Relaxed structures: HgC4N2H4Br2

One point defect at a time was put into HgC4N2H4Br2: C vacancy; N vacancy; C-on-N antisite. The perfect cell has 26 atoms. Its lattice was held, and the atoms relaxed.

HgC4N2H4Br2 (C2/m), relaxed in r2SCAN+D3(BJ):
{"group": "C2/m", "cell": {"a": 12.271, "b": 7.715, "c": 3.923, "beta": 95.14}, "sites": [["Br", "4i", 0.1628, 0, 0.5308], ["C", "8j", 0.0874, 0.41, 0.9198], ["H", "8j", 0.1577, 0.3368, 0.8527], ["Hg", "2a", 0, 0, 0], ["N", "4g", 0, 0.3217, 0]]}

A neutral C vacancy in HgC4N2H4Br2 (C2/m), 26-atom cell, spin-polarized, relaxed in r2SCAN+D3(BJ) (doubtful: the result may have an error that comes from the set-up or the analysis):
25
Lattice="0 -7.7153 0 -5.7733 -3.8577 -3.9239 0.7244 0 -7.8133" pbc="T T T"
Br -3.222 -3.93 -9.652
H -3.418 -9.037 -8.391
H -3.401 -6.52 -8.364
C -4.304 -8.469 -8.137
C -4.295 -7.081 -8.123
N -5.397 -6.394 -7.825
Hg -5.386 -3.912 -7.823
Hg 0.713 -0.101 -7.805
N 0.59 -5.445 -7.743
C -0.256 -3.209 -7.57
C -0.361 -4.647 -7.516
H -1.148 -2.634 -7.354
H -1.354 -5.031 -7.243
Br -1.426 -7.818 -5.982
Br -3.604 -3.79 -5.748
H -3.643 -6.284 -4.443
H -4.362 -8.014 -4.247
C -4.486 -6.929 -4.224
N -5.633 -6.379 -3.959
N 0.359 -5.288 -3.924
C -0.742 -4.602 -3.623
C -0.736 -3.214 -3.616
H -1.633 -5.164 -3.373
H -1.626 -2.645 -3.376
Br -1.806 -7.791 -2.085

A neutral C vacancy in HgC4N2H4Br2 (C2/m), 26-atom cell, spin-polarized, relaxed in rVV10 (doubtful: the result may have an error that comes from the set-up or the analysis):
25
Lattice="0 -7.8035 0 -5.5927 -3.9018 -3.9218 0.834 0 -8.0037" pbc="T T T"
Br -2.947 -3.962 -9.699
H -3.313 -9.125 -8.835
H -3.291 -6.592 -8.798
C -4.145 -8.556 -8.42
C -4.134 -7.159 -8.401
N 0.744 -5.506 -7.966
Hg 0.808 -0.087 -8.01
N -5.173 -6.468 -7.902
Hg -5.164 -3.952 -7.914
C -0.103 -3.263 -7.661
C -0.19 -4.714 -7.619
H -0.974 -2.696 -7.33
H -1.155 -5.104 -7.238
Br -1.368 -7.93 -6.236
Br -3.381 -3.808 -5.705
H -3.506 -6.359 -4.694
H -4.211 -8.104 -4.415
C -4.322 -7.008 -4.373
N -5.444 -6.461 -3.976
N 0.4 -5.34 -4.013
C -0.635 -4.65 -3.509
C -0.629 -3.253 -3.498
H -1.475 -5.217 -3.106
H -1.469 -2.683 -3.098
Br -1.84 -7.869 -2.249

A neutral N vacancy in HgC4N2H4Br2 (C2/m), 26-atom cell, spin-polarized, relaxed in r2SCAN+D3(BJ):
25
Lattice="0 -7.7153 0 -5.7733 -3.8577 -3.9239 0.7244 0 -7.8133" pbc="T T T"
Br -3.218 -3.881 -9.78
H -3.445 -6.729 -8.528
H -4.122 -9.344 -8.299
C -4.389 -7.132 -8.19
C -4.768 -8.515 -8.059
C -0.398 -4.419 -7.589
C -0.4 -3.031 -7.598
H -1.301 -4.983 -7.393
H -1.307 -2.465 -7.427
Br -3.658 -3.61 -5.922
Br -1.391 -7.468 -5.815
H -3.748 -8.841 -4.344
H -3.742 -6.323 -4.31
C -4.651 -8.277 -4.149
C -4.649 -6.888 -4.14
N 0.362 -2.476 -3.907
Hg 0.362 -0.218 -3.907
C -0.281 -4.657 -3.678
C -0.66 -3.275 -3.548
H -0.927 -5.486 -3.438
H -1.604 -2.871 -3.209
Br -1.831 -7.738 -1.957
Hg 0 -7.569 0
N 0 -5.1 0
N 0 -2.351 0

A neutral N vacancy in HgC4N2H4Br2 (C2/m), 26-atom cell, spin-polarized, relaxed in rVV10:
25
Lattice="0 -7.8035 0 -5.5927 -3.9018 -3.9218 0.834 0 -8.0037" pbc="T T T"
Br -2.99 -3.931 -9.702
H -3.22 -6.859 -8.692
H -3.887 -9.488 -8.416
C -4.153 -7.268 -8.311
C -4.53 -8.651 -8.165
C -0.208 -4.417 -7.508
C -0.21 -3.019 -7.516
H -1.043 -4.983 -7.098
H -1.055 -2.451 -7.124
Br -1.357 -7.576 -6.153
Br -3.402 -3.674 -5.772
H -3.716 -8.885 -4.828
H -3.704 -6.353 -4.802
C -4.551 -8.318 -4.417
C -4.548 -6.921 -4.409
N 0.417 -2.562 -4.002
Hg 0.417 -0.285 -4.002
C -0.228 -4.75 -3.76
C -0.605 -3.367 -3.615
H -0.872 -5.586 -3.509
H -1.538 -2.957 -3.233
Br -1.769 -7.832 -2.223
Hg 0 -7.607 0
N 0 -5.106 0
N 0 -2.331 0

A neutral C-on-N antisite in HgC4N2H4Br2 (C2/m), 26-atom cell, spin-polarized, relaxed in r2SCAN+D3(BJ):
26
Lattice="0 -7.7153 0 -5.7733 -3.8577 -3.9239 0.7244 0 -7.8133" pbc="T T T"
Br -3.221 -3.894 -9.795
H -3.347 -8.921 -8.483
H -3.44 -6.459 -8.45
C -4.265 -8.432 -8.187
C -4.316 -7.032 -8.17
C -0.392 -4.56 -7.562
C -0.392 -3.172 -7.563
H -1.292 -5.124 -7.351
H -1.292 -2.607 -7.354
Br -3.602 -3.83 -5.894
Br -1.447 -7.688 -5.843
H -3.757 -8.982 -4.386
H -3.757 -6.465 -4.383
C -4.657 -8.418 -4.175
C -4.657 -7.029 -4.174
Hg 0.362 -7.624 -3.907
C 0.362 -5.245 -3.907
N 0.362 -2.492 -3.907
C -0.784 -4.574 -3.55
C -0.733 -3.175 -3.568
H -1.702 -5.063 -3.254
H -1.609 -2.601 -3.287
Br -1.828 -7.752 -1.942
N 0 -5.24 0
N 0 -2.492 0
Hg 0 -0.007 0

A neutral C-on-N antisite in HgC4N2H4Br2 (C2/m), 26-atom cell, spin-polarized, relaxed in rVV10:
26
Lattice="0 -7.8035 0 -5.5927 -3.9018 -3.9218 0.834 0 -8.0037" pbc="T T T"
Br -2.944 -3.951 -9.845
H -3.171 -9.017 -8.775
H -3.258 -6.542 -8.736
C -4.065 -8.527 -8.389
C -4.11 -7.118 -8.369
C -0.243 -4.605 -7.592
C -0.243 -3.207 -7.594
H -1.11 -2.64 -7.252
H -1.108 -5.171 -7.248
Br -1.392 -7.786 -6.082
Br -3.367 -3.884 -5.843
H -3.65 -9.073 -4.678
H -3.649 -6.542 -4.674
C -4.516 -8.506 -4.333
C -4.515 -7.109 -4.332
Hg 0.417 -7.688 -4.002
C 0.417 -5.307 -4.002
N 0.417 -2.527 -4.002
C -0.648 -3.216 -3.557
C -0.694 -4.625 -3.536
H -1.588 -5.115 -3.151
H -1.501 -2.64 -3.189
Br -1.814 -7.853 -2.081
N 0 -5.292 0
N 0 -2.52 0
Hg 0 -0.002 0
